Relaxed structures: KInP2S7

In KInP2S7, every S atom was replaced by O or Te. Each began in the structure of KInP2S7, and the atoms and the lattice relaxed within its symmetry.

KInP2S7 (C2), relaxed in PBEsol (VASP):
{"group": "C2", "cell": {"a": 8.759, "b": 9.974, "c": 6.318, "beta": 99.69}, "sites": [["In", "2a", 0, 0.5013, 0], ["K", "2b", 0, 0.0674, 0.5], ["P", "4c", 0.2019, 0.8396, 0.088], ["S", "2a", 0, 0.9633, 0], ["S", "4c", 0.1523, 0.6767, 0.256], ["S", "4c", 0.167, 0.4641, 0.7011], ["S", "4c", 0.2004, 0.3129, 0.1755]]}

KInP2S7 (C2), relaxed in optB88-vdW (SIESTA):
{"group": "C2", "cell": {"a": 8.865, "b": 9.998, "c": 6.204, "beta": 99.16}, "sites": [["In", "2a", 0, 0.4994, 0], ["K", "2b", 0, 0.0882, 0.5], ["P", "4c", 0.1985, 0.8379, 0.0928], ["S", "2a", 0, 0.9696, 0], ["S", "4c", 0.1428, 0.6768, 0.2723], ["S", "4c", 0.1657, 0.4595, 0.6869], ["S", "4c", 0.2034, 0.3064, 0.1804]]}
